Relaxed structures: WMo2TaN4

In WMo2TaN4, one Mo atom in 8 was replaced by Mn or Sn. All runs used one cell of 32 atoms, in which the atoms and the lattice relaxed.

WMo2TaN4 (P-6m2), relaxed in r2SCAN:
{"group": "P-6m2", "cell": {"a": 2.869, "c": 11.494}, "sites": [["Mo", "2g", 0, 0, 0.2511], ["N", "2h", "1/3", "2/3", 0.1156], ["N", "2i", "2/3", "1/3", 0.376], ["Ta", "1b", 0, 0, 0.5], ["W", "1a", 0, 0, 0]]}

WMo2TaN4 (P-6m2), relaxed in PBEsol:
{"group": "P-6m2", "cell": {"a": 2.857, "c": 11.393}, "sites": [["Mo", "2g", 0, 0, 0.2502], ["N", "2h", "1/3", "2/3", 0.1175], ["N", "2i", "2/3", "1/3", 0.3752], ["Ta", "1b", 0, 0, 0.5], ["W", "1a", 0, 0, 0]]}

WMo2TaN4 (P-6m2), relaxed in r2SCAN+rVV10:
{"group": "P-6m2", "cell": {"a": 2.862, "c": 11.476}, "sites": [["Mo", "2g", 0, 0, 0.251], ["N", "2h", "1/3", "2/3", 0.1158], ["N", "2i", "2/3", "1/3", 0.3759], ["Ta", "1b", 0, 0, 0.5], ["W", "1a", 0, 0, 0]]}

Mn substituting for Mo in WMo2TaN4 (P-6m2), 1 in 8, spin-polarized, relaxed in r2SCAN:
{"group": "P3m1", "cell": {"a": 5.748, "c": 11.465}, "sites": [["Mn", "1a", 0, 0, 0.2549], ["Mo", "1a", 0, 0, 0.7487], ["Mo", "3d", 0.0133, 0.5067, 0.7485], ["Mo", "3d", 0.5004, 0.0008, 0.2507], ["N", "1b", "1/3", "2/3", 0.3752], ["N", "1b", "1/3", "2/3", 0.6225], ["N", "1c", "2/3", "1/3", 0.1154], ["N", "1c", "2/3", "1/3", 0.8829], ["N", "3d", 0.1665, 0.333, 0.885], ["N", "3d", 0.168, 0.3359, 0.1153], ["N", "3d", 0.3331, 0.1666, 0.6249], ["N", "3d", 0.338, 0.169, 0.3766], ["Ta", "1a", 0, 0, 0.4978], ["Ta", "3d", 0.501, 0.002, 0.4993], ["W", "1a", 0, 0, 0.0018], ["W", "3d", 0.0024, 0.5012, 0]]}

Mn substituting for Mo in WMo2TaN4 (P-6m2), 1 in 8, spin-polarized, relaxed in PBEsol:
{"group": "P3m1", "cell": {"a": 5.709, "c": 11.372}, "sites": [["Mn", "1a", 0, 0, 0.2557], ["Mo", "1a", 0, 0, 0.7498], ["Mo", "3d", 0.0063, 0.5031, 0.749], ["Mo", "3d", 0.5001, 0.0002, 0.25], ["N", "1b", "1/3", "2/3", 0.3744], ["N", "1b", "1/3", "2/3", 0.6244], ["N", "1c", "2/3", "1/3", 0.1173], ["N", "1c", "2/3", "1/3", 0.8822], ["N", "3d", 0.1661, 0.3322, 0.8835], ["N", "3d", 0.1682, 0.3363, 0.1171], ["N", "3d", 0.3329, 0.1664, 0.625], ["N", "3d", 0.3364, 0.1682, 0.3748], ["Ta", "1a", 0, 0, 0.4974], ["Ta", "3d", 0.5006, 0.0013, 0.499], ["W", "1a", 0, 0, 0.0032], ["W", "3d", 0.0024, 0.5012, 0]]}

Mn substituting for Mo in WMo2TaN4 (P-6m2), 1 in 8, spin-polarized, relaxed in r2SCAN+rVV10:
{"group": "P3m1", "cell": {"a": 5.734, "c": 11.445}, "sites": [["Mn", "1a", 0, 0, 0.2548], ["Mo", "1a", 0, 0, 0.7489], ["Mo", "3d", 0.0122, 0.5061, 0.7486], ["Mo", "3d", 0.5005, 0.001, 0.2506], ["N", "1b", "1/3", "2/3", 0.3751], ["N", "1b", "1/3", "2/3", 0.6226], ["N", "1c", "2/3", "1/3", 0.1156], ["N", "1c", "2/3", "1/3", 0.8827], ["N", "3d", 0.1664, 0.3328, 0.8848], ["N", "3d", 0.1679, 0.3358, 0.1156], ["N", "3d", 0.3332, 0.1666, 0.6248], ["N", "3d", 0.3379, 0.1689, 0.3765], ["Ta", "1a", 0, 0, 0.4978], ["Ta", "3d", 0.501, 0.0019, 0.4993], ["W", "1a", 0, 0, 0.0019], ["W", "3d", 0.0024, 0.5012, 0]]}

Sn substituting for Mo in WMo2TaN4 (P-6m2), 1 in 8, relaxed in r2SCAN:
{"group": "P3m1", "cell": {"a": 5.752, "c": 11.709}, "sites": [["Mo", "1a", 0, 0, 0.7488], ["Mo", "3d", 0.0055, 0.5028, 0.253], ["Mo", "3d", 0.012, 0.506, 0.748], ["N", "1b", "1/3", "2/3", 0.3777], ["N", "1b", "1/3", "2/3", 0.6253], ["N", "1c", "2/3", "1/3", 0.1099], ["N", "1c", "2/3", "1/3", 0.881], ["N", "3d", 0.1667, 0.3334, 0.8809], ["N", "3d", 0.1714, 0.3429, 0.1034], ["N", "3d", 0.3347, 0.1674, 0.6281], ["N", "3d", 0.3454, 0.1727, 0.3884], ["Sn", "1a", 0, 0, 0.2567], ["Ta", "1a", 0, 0, 0.5052], ["Ta", "3d", 0.5013, 0.0027, 0.5042], ["W", "1a", 0, 0, 0.9944], ["W", "3d", 0.002, 0.501, 0.9943]]}

Sn substituting for Mo in WMo2TaN4 (P-6m2), 1 in 8, relaxed in PBEsol:
{"group": "P3m1", "cell": {"a": 5.727, "c": 11.613}, "sites": [["Mo", "1a", 0, 0, 0.7492], ["Mo", "3d", 0.0034, 0.5017, 0.2523], ["Mo", "3d", 0.004, 0.502, 0.7486], ["N", "1b", "1/3", "2/3", 0.3765], ["N", "1b", "1/3", "2/3", 0.6278], ["N", "1c", "2/3", "1/3", 0.1124], ["N", "1c", "2/3", "1/3", 0.8814], ["N", "3d", 0.1666, 0.3333, 0.8797], ["N", "3d", 0.172, 0.3441, 0.1049], ["N", "3d", 0.335, 0.1675, 0.6278], ["N", "3d", 0.3478, 0.1739, 0.3874], ["Sn", "1a", 0, 0, 0.2555], ["Ta", "1a", 0, 0, 0.5046], ["Ta", "3d", 0.5009, 0.0018, 0.5041], ["W", "1a", 0, 0, 0.9948], ["W", "3d", 0.0021, 0.5011, 0.9945]]}

Sn substituting for Mo in WMo2TaN4 (P-6m2), 1 in 8, relaxed in r2SCAN+rVV10:
{"group": "P3m1", "cell": {"a": 5.738, "c": 11.686}, "sites": [["Mo", "1a", 0, 0, 0.749], ["Mo", "3d", 0.0048, 0.5024, 0.2525], ["Mo", "3d", 0.0107, 0.5053, 0.7481], ["N", "1b", "1/3", "2/3", 0.3776], ["N", "1b", "1/3", "2/3", 0.6254], ["N", "1c", "2/3", "1/3", 0.1108], ["N", "1c", "2/3", "1/3", 0.8812], ["N", "3d", 0.1667, 0.3334, 0.8808], ["N", "3d", 0.1714, 0.3427, 0.104], ["N", "3d", 0.3348, 0.1674, 0.6279], ["N", "3d", 0.3453, 0.1727, 0.388], ["Sn", "1a", 0, 0, 0.2567], ["Ta", "1a", 0, 0, 0.5051], ["Ta", "3d", 0.5012, 0.0024, 0.5041], ["W", "1a", 0, 0, 0.9947], ["W", "3d", 0.0019, 0.5009, 0.9944]]}
